Relaxed structures: LiCoO2

Biaxial strain was applied to LiCoO2 in the (0001) plane. Positive strain is tensile. The atoms and the rest of the lattice relaxed, so that the only stress is the imposed one.

LiCoO2 (P63mc), -0.75% biaxial strain in the (0001) plane, relaxed in PBEsol (VASP):
{"group": "P6_3mc", "cell": {"a": 2.78, "c": 9.42}, "sites": [["Co", "2b", "1/3", "2/3", 0.5004], ["Li", "2b", "1/3", "2/3", 0.7579], ["O", "2a", 0, 0, 0.3921], ["O", "2b", "1/3", "2/3", 0.1086]]}

LiCoO2 (P63mc), -1.5% biaxial strain in the (0001) plane, relaxed in PBEsol (VASP):
{"group": "P6_3mc", "cell": {"a": 2.759, "c": 9.459}, "sites": [["Co", "2b", "1/3", "2/3", 0.5006], ["Li", "2b", "1/3", "2/3", 0.7573], ["O", "2a", 0, 0, 0.3917], ["O", "2b", "1/3", "2/3", 0.1093]]}

LiCoO2 (P63mc), -2.25% biaxial strain in the (0001) plane, relaxed in PBEsol (VASP):
{"group": "P6_3mc", "cell": {"a": 2.738, "c": 9.5}, "sites": [["Co", "2b", "1/3", "2/3", 0.5007], ["Li", "2b", "1/3", "2/3", 0.7568], ["O", "2a", 0, 0, 0.3914], ["O", "2b", "1/3", "2/3", 0.11]]}

LiCoO2 (P63mc), -2.25% biaxial strain in the (0001) plane, other dimensions held, relaxed in PBEsol (VASP):
{"group": "P6_3mc", "cell": {"a": 2.738, "c": 9.381}, "sites": [["Co", "2b", "1/3", "2/3", 0.5006], ["Li", "2b", "1/3", "2/3", 0.757], ["O", "2a", 0, 0, 0.3905], ["O", "2b", "1/3", "2/3", 0.1108]]}
